Relaxed structures: La2ZnGe

One point defect at a time was put into La2ZnGe: La vacancy; Zn-on-La antisite; H interstitial. The perfect cell has 32 atoms. Its lattice was held, and the atoms relaxed.

La2ZnGe (Fm-3m), relaxed in r2SCAN+D3(BJ):
{"group": "Fm-3m", "cell": {"a": 7.439}, "sites": [["Ge", "4b", 0, 0, 0.5], ["La", "8c", 0.25, 0.25, 0.25], ["Zn", "4a", 0, 0, 0]]}

A neutral La vacancy in La2ZnGe (Fm-3m), 32-atom cell, relaxed in r2SCAN:
{"group": "F-43m", "cell": {"a": 14.979}, "sites": [["Ge", "16e", 0.123, 0.123, 0.377], ["Ge", "16e", 0.1275, 0.1275, 0.8725], ["La", "4b", 0, 0, 0.5], ["La", "4c", 0.25, 0.25, 0.25], ["La", "4d", 0.25, 0.25, 0.75], ["La", "24f", 0, 0, 0.2309], ["La", "24g", 0.0008, 0.25, 0.75], ["Zn", "16e", 0.1228, 0.1228, 0.6228], ["Zn", "16e", 0.1279, 0.1279, 0.1279]]}

A neutral La vacancy in La2ZnGe (Fm-3m), 32-atom cell, relaxed in PBEsol:
{"group": "F-43m", "cell": {"a": 14.741}, "sites": [["Ge", "16e", 0.123, 0.123, 0.377], ["Ge", "16e", 0.1268, 0.1268, 0.8732], ["La", "4b", 0, 0, 0.5], ["La", "4c", 0.25, 0.25, 0.25], ["La", "4d", 0.25, 0.25, 0.75], ["La", "24f", 0, 0, 0.2343], ["La", "24g", 0.0001, 0.25, 0.25], ["Zn", "16e", 0.1232, 0.1232, 0.6232], ["Zn", "16e", 0.1265, 0.1265, 0.1265]]}

A neutral La vacancy in La2ZnGe (Fm-3m), 32-atom cell, relaxed in r2SCAN+D3(BJ):
{"group": "F-43m", "cell": {"a": 14.877}, "sites": [["Ge", "16e", 0.1229, 0.1229, 0.3771], ["Ge", "16e", 0.127, 0.127, 0.873], ["La", "4b", 0, 0, 0.5], ["La", "4c", 0.25, 0.25, 0.25], ["La", "4d", 0.25, 0.25, 0.75], ["La", "24f", 0, 0, 0.2318], ["La", "24g", 0.0006, 0.25, 0.75], ["Zn", "16e", 0.1228, 0.1228, 0.6228], ["Zn", "16e", 0.1272, 0.1272, 0.1272]]}

A neutral Zn-on-La antisite in La2ZnGe (Fm-3m), 32-atom cell, relaxed in r2SCAN:
{"group": "F-43m", "cell": {"a": 14.979}, "sites": [["Ge", "16e", 0.1224, 0.1224, 0.3776], ["Ge", "16e", 0.1286, 0.1286, 0.8714], ["La", "4b", 0, 0, 0.5], ["La", "4c", 0.25, 0.25, 0.25], ["La", "4d", 0.25, 0.25, 0.75], ["La", "24f", 0, 0, 0.226], ["La", "24g", 0.0009, 0.25, 0.75], ["Zn", "4a", 0, 0, 0], ["Zn", "16e", 0.123, 0.123, 0.623], ["Zn", "16e", 0.1234, 0.1234, 0.1234]]}

A neutral Zn-on-La antisite in La2ZnGe (Fm-3m), 32-atom cell, relaxed in PBEsol:
{"group": "F-43m", "cell": {"a": 14.741}, "sites": [["Ge", "16e", 0.1225, 0.1225, 0.3775], ["Ge", "16e", 0.1258, 0.1258, 0.8742], ["La", "4b", 0, 0, 0.5], ["La", "4c", 0.25, 0.25, 0.25], ["La", "4d", 0.25, 0.25, 0.75], ["La", "24f", 0, 0, 0.2312], ["La", "24g", 0.0002, 0.25, 0.75], ["Zn", "4a", 0, 0, 0], ["Zn", "16e", 0.1218, 0.1218, 0.1218], ["Zn", "16e", 0.1236, 0.1236, 0.6236]]}

A neutral Zn-on-La antisite in La2ZnGe (Fm-3m), 32-atom cell, relaxed in r2SCAN+D3(BJ):
{"group": "F-43m", "cell": {"a": 14.877}, "sites": [["Ge", "16e", 0.1224, 0.1224, 0.3776], ["Ge", "16e", 0.1278, 0.1278, 0.8722], ["La", "4b", 0, 0, 0.5], ["La", "4c", 0.25, 0.25, 0.25], ["La", "4d", 0.25, 0.25, 0.75], ["La", "24f", 0, 0, 0.2278], ["La", "24g", 0.0004, 0.25, 0.75], ["Zn", "4a", 0, 0, 0], ["Zn", "16e", 0.1223, 0.1223, 0.1223], ["Zn", "16e", 0.1231, 0.1231, 0.6231]]}

A neutral H interstitial in La2ZnGe (Fm-3m), 32-atom cell, relaxed in r2SCAN:
{"group": "I4mm", "cell": {"a": 10.592, "c": 14.979}, "sites": [["Ge", "2a", 0, 0, 0.2449], ["Ge", "2a", 0, 0, 0.773], ["Ge", "4b", 0, 0.5, 0.243], ["Ge", "8c", 0.248, 0.248, 0.4989], ["H", "2a", 0, 0, 0.6065], ["La", "8d", 0, 0.2449, 0.6253], ["La", "8d", 0, 0.2483, 0.1221], ["La", "8d", 0, 0.2501, 0.3726], ["La", "8d", 0, 0.2588, 0.8747], ["Zn", "2a", 0, 0, 0.4873], ["Zn", "2a", 0, 0, 0.9905], ["Zn", "4b", 0, 0.5, 0.0027], ["Zn", "8c", 0.2486, 0.2486, 0.2486]]}

A neutral H interstitial in La2ZnGe (Fm-3m), 32-atom cell, relaxed in PBEsol:
33
Lattice="0 7.3706 7.3706 7.3706 0 7.3706 7.3706 7.3706 0" pbc="T T T"
Zn 3.69 3.685 0.007
La 5.543 5.588 1.81
La 1.868 1.887 1.915
H 1.661 3.685 3.713
Ge 4.019 3.685 3.713
Zn 7.259 3.685 3.713
Zn 11.061 7.35 3.713
Zn 3.69 7.391 3.713
Ge 7.378 7.39 3.713
La 1.869 5.484 5.511
La 9.201 5.51 5.537
La 9.239 9.258 5.511
La 5.543 1.782 5.616
La 5.543 5.589 5.616
La 5.523 9.196 5.573
Ge 7.378 3.685 7.417
Zn 0.088 7.371 7.398
Ge 3.593 7.371 7.399
Zn 7.458 7.371 7.398
Ge 10.964 7.371 7.399
Ge 7.378 11.056 7.379
Zn 11.061 11.056 7.419
La 5.523 5.544 9.224
La 5.543 9.153 9.181
La 12.894 9.197 9.224
La 9.239 5.483 9.286
La 9.201 9.232 9.26
La 9.201 12.88 9.26
Ge 7.378 7.352 11.084
Ge 11.057 11.056 11.084
Zn 14.563 11.056 11.084
La 9.201 9.232 12.908
La 12.894 12.915 12.943

A neutral H interstitial in La2ZnGe (Fm-3m), 32-atom cell, relaxed in r2SCAN+D3(BJ):
{"group": "I4mm", "cell": {"a": 10.52, "c": 14.877}, "sites": [["Ge", "2a", 0, 0, 0.2462], ["Ge", "2a", 0, 0, 0.773], ["Ge", "4b", 0, 0.5, 0.2422], ["Ge", "8c", 0.2481, 0.2481, 0.4988], ["H", "2a", 0, 0, 0.6069], ["La", "8d", 0, 0.2445, 0.6254], ["La", "8d", 0, 0.2475, 0.122], ["La", "8d", 0, 0.2509, 0.3727], ["La", "8d", 0, 0.2593, 0.8746], ["Zn", "2a", 0, 0, 0.4869], ["Zn", "2a", 0, 0, 0.9893], ["Zn", "4b", 0, 0.5, 0.0037], ["Zn", "8c", 0.2486, 0.2486, 0.2486]]}
